Relaxed structures: TiS

In TiS, one Ti atom in 18 was replaced by V, Zr or Sn. All runs used one cell of 36 atoms, in which the atoms and the lattice relaxed.

TiS (P-6m2), relaxed in HSE12s:
{"group": "P-6m2", "cell": {"a": 3.231, "c": 3.185}, "sites": [["S", "1e", "2/3", "1/3", 0], ["Ti", "1b", 0, 0, 0.5]]}

V substituting for Ti in TiS (P-6m2), 1 in 18, relaxed in r2SCAN:
{"group": "R3m", "cell": {"a": 9.786, "c": 19.197}, "sites": [["S", "9b", 0.2205, 0.1102, 0.9175], ["S", "9b", 0.2206, 0.1103, 0.0824], ["S", "9b", 0.2217, 0.1109, 0.25], ["S", "9b", 0.222, 0.4439, 0.2501], ["S", "9b", 0.2222, 0.1111, 0.4167], ["S", "9b", 0.2222, 0.4444, 0.4168], ["Ti", "3a", 0, 0, 0.1662], ["Ti", "3a", 0, 0, 0.3334], ["Ti", "3a", 0, 0, 0.5004], ["Ti", "3a", 0, 0, 0.6666], ["Ti", "3a", 0, 0, 0.8334], ["Ti", "18c", 0.0007, 0.3336, 0.8333], ["Ti", "18c", 0.001, 0.3341, 0.6667], ["V", "3a", 0, 0, 0]]}

V substituting for Ti in TiS (P-6m2), 1 in 18, relaxed in PBEsol:
{"group": "R3m", "cell": {"a": 9.65, "c": 19.039}, "sites": [["S", "9b", 0.2203, 0.1102, 0.9174], ["S", "9b", 0.2204, 0.1102, 0.0824], ["S", "9b", 0.2216, 0.1108, 0.25], ["S", "9b", 0.2219, 0.4438, 0.2501], ["S", "9b", 0.2221, 0.111, 0.4167], ["S", "9b", 0.2222, 0.4443, 0.4167], ["Ti", "3a", 0, 0, 0.1664], ["Ti", "3a", 0, 0, 0.3335], ["Ti", "3a", 0, 0, 0.5004], ["Ti", "3a", 0, 0, 0.6666], ["Ti", "3a", 0, 0, 0.8333], ["Ti", "18c", 0.0008, 0.3336, 0.8333], ["Ti", "18c", 0.001, 0.3343, 0.6667], ["V", "3a", 0, 0, 0]]}

V substituting for Ti in TiS (P-6m2), 1 in 18, relaxed in HSE12s:
{"group": "R3m", "cell": {"a": 9.684, "c": 19.025}, "sites": [["S", "9b", 0.2207, 0.1103, 0.9175], ["S", "9b", 0.2209, 0.1104, 0.0823], ["S", "9b", 0.2217, 0.1108, 0.25], ["S", "9b", 0.2219, 0.4438, 0.25], ["S", "9b", 0.2222, 0.4444, 0.0833], ["S", "9b", 0.2222, 0.1111, 0.7501], ["Ti", "3a", 0, 0, 0.1659], ["Ti", "3a", 0, 0, 0.3334], ["Ti", "3a", 0, 0, 0.5004], ["Ti", "3a", 0, 0, 0.6666], ["Ti", "3a", 0, 0, 0.8337], ["Ti", "18c", 0.0007, 0.3336, 0.8333], ["Ti", "18c", 0.0012, 0.3341, 0.6667], ["V", "3a", 0, 0, 0]]}

V substituting for Ti in TiS (P-6m2), 1 in 18, relaxed in HSE06:
{"group": "R3m", "cell": {"a": 9.702, "c": 19.063}, "sites": [["S", "9b", 0.2205, 0.1102, 0.9176], ["S", "9b", 0.2206, 0.1103, 0.0823], ["S", "9b", 0.2217, 0.1108, 0.25], ["S", "9b", 0.2219, 0.4438, 0.25], ["S", "9b", 0.2222, 0.4444, 0.4168], ["S", "9b", 0.2222, 0.4444, 0.0833], ["Ti", "3a", 0, 0, 0.1661], ["Ti", "3a", 0, 0, 0.3334], ["Ti", "3a", 0, 0, 0.5004], ["Ti", "3a", 0, 0, 0.6666], ["Ti", "3a", 0, 0, 0.8335], ["Ti", "18c", 0.0008, 0.3337, 0.8333], ["Ti", "18c", 0.0011, 0.3341, 0.6667], ["V", "3a", 0, 0, 0]]}

Zr substituting for Ti in TiS (P-6m2), 1 in 18, relaxed in r2SCAN:
{"group": "R3m", "cell": {"a": 9.838, "c": 19.364}, "sites": [["S", "9b", 0.2197, 0.4393, 0.5815], ["S", "9b", 0.2197, 0.4394, 0.7519], ["S", "9b", 0.2217, 0.1108, 0.5833], ["S", "9b", 0.2218, 0.1109, 0.4166], ["S", "9b", 0.2221, 0.4442, 0.9167], ["S", "9b", 0.2221, 0.4442, 0.4167], ["Ti", "3a", 0, 0, 0.1673], ["Ti", "3a", 0, 0, 0.3331], ["Ti", "3a", 0, 0, 0.4998], ["Ti", "3a", 0, 0, 0.6669], ["Ti", "3a", 0, 0, 0.8329], ["Ti", "18c", 0.0001, 0.3348, 0], ["Ti", "18c", 0.0014, 0.3344, 0.1667], ["Zr", "3a", 0, 0, 0]]}

Zr substituting for Ti in TiS (P-6m2), 1 in 18, relaxed in PBEsol:
{"group": "R3m", "cell": {"a": 9.702, "c": 19.202}, "sites": [["S", "9b", 0.2195, 0.4389, 0.5815], ["S", "9b", 0.2195, 0.439, 0.7519], ["S", "9b", 0.2216, 0.1108, 0.5833], ["S", "9b", 0.2219, 0.1109, 0.4165], ["S", "9b", 0.2221, 0.4441, 0.9167], ["S", "9b", 0.2221, 0.4443, 0.4168], ["Ti", "3a", 0, 0, 0.1671], ["Ti", "3a", 0, 0, 0.3331], ["Ti", "3a", 0, 0, 0.4998], ["Ti", "3a", 0, 0, 0.6669], ["Ti", "3a", 0, 0, 0.8331], ["Ti", "18c", 0.0014, 0.3335, 0.3333], ["Ti", "18c", 0.0015, 0.3345, 0.1667], ["Zr", "3a", 0, 0, 0]]}

Zr substituting for Ti in TiS (P-6m2), 1 in 18, relaxed in HSE12s:
{"group": "R3m", "cell": {"a": 9.734, "c": 19.203}, "sites": [["S", "9b", 0.2196, 0.4392, 0.5814], ["S", "9b", 0.2196, 0.4392, 0.752], ["S", "9b", 0.2216, 0.1108, 0.5833], ["S", "9b", 0.2218, 0.1109, 0.4165], ["S", "9b", 0.2221, 0.4441, 0.9167], ["S", "9b", 0.2221, 0.4442, 0.4167], ["Ti", "3a", 0, 0, 0.1673], ["Ti", "3a", 0, 0, 0.3331], ["Ti", "3a", 0, 0, 0.4997], ["Ti", "3a", 0, 0, 0.6669], ["Ti", "3a", 0, 0, 0.8329], ["Ti", "18c", 0, 0.3349, 0], ["Ti", "18c", 0.0015, 0.3345, 0.1667], ["Zr", "3a", 0, 0, 0]]}

Zr substituting for Ti in TiS (P-6m2), 1 in 18, relaxed in HSE06:
{"group": "R3m", "cell": {"a": 9.752, "c": 19.241}, "sites": [["S", "9b", 0.2196, 0.4392, 0.5814], ["S", "9b", 0.2196, 0.4393, 0.752], ["S", "9b", 0.2216, 0.1108, 0.5833], ["S", "9b", 0.2218, 0.1109, 0.4166], ["S", "9b", 0.2221, 0.4441, 0.9167], ["S", "9b", 0.2221, 0.4442, 0.4167], ["Ti", "3a", 0, 0, 0.1673], ["Ti", "3a", 0, 0, 0.3331], ["Ti", "3a", 0, 0, 0.4997], ["Ti", "3a", 0, 0, 0.6669], ["Ti", "3a", 0, 0, 0.8329], ["Ti", "18c", 0, 0.3348, 0], ["Ti", "18c", 0.0014, 0.3344, 0.1667], ["Zr", "3a", 0, 0, 0]]}

Sn substituting for Ti in TiS (P-6m2), 1 in 18, relaxed in r2SCAN:
{"group": "R3m", "cell": {"a": 9.858, "c": 19.52}, "sites": [["S", "9b", 0.2172, 0.4344, 0.757], ["S", "9b", 0.2176, 0.4351, 0.5767], ["S", "9b", 0.221, 0.1105, 0.4162], ["S", "9b", 0.2216, 0.1108, 0.5837], ["S", "9b", 0.2217, 0.4435, 0.4156], ["S", "9b", 0.2221, 0.4442, 0.9178], ["Sn", "3a", 0, 0, 0.0004], ["Ti", "3a", 0, 0, 0.1691], ["Ti", "3a", 0, 0, 0.3331], ["Ti", "3a", 0, 0, 0.4996], ["Ti", "3a", 0, 0, 0.6669], ["Ti", "3a", 0, 0, 0.8312], ["Ti", "18c", 0, 0.3302, 0.4999], ["Ti", "18c", 0.001, 0.334, 0.3333]]}

Sn substituting for Ti in TiS (P-6m2), 1 in 18, relaxed in PBEsol:
{"group": "R3m", "cell": {"a": 9.723, "c": 19.348}, "sites": [["S", "9b", 0.2168, 0.4337, 0.7568], ["S", "9b", 0.2173, 0.4346, 0.5768], ["S", "9b", 0.2206, 0.1103, 0.4161], ["S", "9b", 0.2216, 0.1108, 0.5839], ["S", "9b", 0.2216, 0.4433, 0.4158], ["S", "9b", 0.2222, 0.4443, 0.9175], ["Sn", "3a", 0, 0, 0.0005], ["Ti", "3a", 0, 0, 0.1687], ["Ti", "3a", 0, 0, 0.3329], ["Ti", "3a", 0, 0, 0.4996], ["Ti", "3a", 0, 0, 0.667], ["Ti", "3a", 0, 0, 0.8315], ["Ti", "18c", 0, 0.3327, 0.6666], ["Ti", "18c", 0.0034, 0.3366, 0.1665]]}

Sn substituting for Ti in TiS (P-6m2), 1 in 18, relaxed in HSE12s:
{"group": "R3m", "cell": {"a": 9.747, "c": 19.369}, "sites": [["S", "9b", 0.2173, 0.4346, 0.7571], ["S", "9b", 0.2176, 0.4352, 0.5767], ["S", "9b", 0.2209, 0.1104, 0.4159], ["S", "9b", 0.2214, 0.1107, 0.5837], ["S", "9b", 0.2217, 0.4433, 0.4158], ["S", "9b", 0.222, 0.4441, 0.9177], ["Sn", "3a", 0, 0, 0.0004], ["Ti", "3a", 0, 0, 0.169], ["Ti", "3a", 0, 0, 0.333], ["Ti", "3a", 0, 0, 0.4995], ["Ti", "3a", 0, 0, 0.6669], ["Ti", "3a", 0, 0, 0.8313], ["Ti", "18c", 0.0001, 0.3302, 0.4999], ["Ti", "18c", 0.0013, 0.3342, 0.3333]]}

Sn substituting for Ti in TiS (P-6m2), 1 in 18, relaxed in HSE06:
{"group": "R3m", "cell": {"a": 9.764, "c": 19.412}, "sites": [["S", "9b", 0.2173, 0.4345, 0.7571], ["S", "9b", 0.2176, 0.4352, 0.5766], ["S", "9b", 0.2209, 0.1104, 0.416], ["S", "9b", 0.2215, 0.1107, 0.5838], ["S", "9b", 0.2217, 0.4433, 0.4157], ["S", "9b", 0.222, 0.4441, 0.9177], ["Sn", "3a", 0, 0, 0.0004], ["Ti", "3a", 0, 0, 0.169], ["Ti", "3a", 0, 0, 0.333], ["Ti", "3a", 0, 0, 0.4995], ["Ti", "3a", 0, 0, 0.6669], ["Ti", "3a", 0, 0, 0.8313], ["Ti", "18c", 0.0001, 0.3302, 0.4999], ["Ti", "18c", 0.001, 0.3341, 0.3333]]}
